Crystal record: LiZnH3 (R-3c)

This crystal was derived from LiMgH3 (R3c) by replacing Mg by Zn.

The geometry is from r2SCAN (our DFT code, 500 eV cutoff) under symmetry constraints. Values from the hybrid HSE06 (VASP) and PBEsol (VASP) follow a separate relaxation.

Computing times, on virtual CPUs of a shared Intel Xeon server
Method | k-points | One run
r2SCAN (our DFT code) | 6×6×6 | 27 s on 1 CPU
PBEsol (VASP) | 6×6×6 | not given
r2SCAN+D3(BJ) (our DFT code) | 6×6×6 | 17 s on 1 CPU
HISS (our DFT code) | 3×3×3 | 36 s on 1 CPU
HSE06 (VASP) | 3×3×3 | not given
RPA@r2SCAN (VASP) | n/a | not given
One run is the wall time to compute the 10-atom cell from scratch, at fixed geometry with those k-points, plus any analysis of its bands, orbitals and charges, which differs between methods. Semilocal runs correct the energies, forces and stresses of HISS (our DFT code) and HSE06 (VASP) for a coarse k-mesh, and a single run's time leaves them out. The RPA's time for a cell covers about twenty starts of its program, on the primitive cell and several k-meshes, which count as one run.

The HSE06 k-mesh is coarse, which can put its gap about 0.05 eV off.

Property | r2SCAN | HSE06 | PBEsol
Band gap (eV) | 2.79 | 3.43 | 2.07
Formation energy (eV/atom) | −0.115 | −0.095 | −0.087
Volume per atom (Å³) | 9.63 | 9.57 | 9.16
Mean static permittivity | 11.3 | n/a | 24.7
Bulk modulus (GPa) | n/a | 27 | 28
Harmonic-mean electron mass (m_e) | 0.449 | 0.418 | 0.397

In r2SCAN the gap is indirect; the valence edge is mainly H s; the conduction edge is mainly Zn p and Li s. In our DFT code, PBEsol gives a mean static permittivity of 16.4 (while in VASP it gives 24.7). VdW-DF2 in the program VASP disagrees on the volume per atom, giving 10.63 Å³. The cohesive energies that follow leave out zero-point motion and spin-orbit coupling. Auxiliary-field quantum Monte Carlo (AFQMC, in our DFT code with VASP) gives a cohesive energy of 2.12 ± 0.05 eV/atom at the r2SCAN geometry, while PBEsol gives 2.12, r2SCAN gives 2.13, Hartree-Fock gives 1.47 and the RPA on Hartree-Fock's orbitals gives 1.95.

At 0 K, r2SCAN finds no imaginary vibration at the zone centre. The RPA's numerical error is about 5 meV per atom in a crystal with a clear gap and 15 in one without, or at times three times that, so it doesn't resolve smaller differences. In RPA@r2SCAN (VASP), at the r2SCAN geometry, this crystal's formation energy from the elements is −0.100 eV/atom.

The crystal is trigonal (R-3c). Its primitive cell in POSCAR format:
LiZnH3
1.0
2.4175 -1.3957 4.7545
0 2.7915 4.7545
-2.4175 -1.3957 4.7545
H Li Zn
6 2 2
Direct
0.0749 0.4117 0.7433
0.4117 0.7433 0.0749
0.7433 0.0749 0.4117
0.2433 0.9117 0.5749
0.5749 0.2433 0.9117
0.9117 0.5749 0.2433
0.9933 0.9933 0.9933
0.4933 0.4933 0.4933
0.7433 0.7433 0.7433
0.2433 0.2433 0.2433

Li has 6 H at 2.01 Å; Zn has 3 H at 1.60 Å.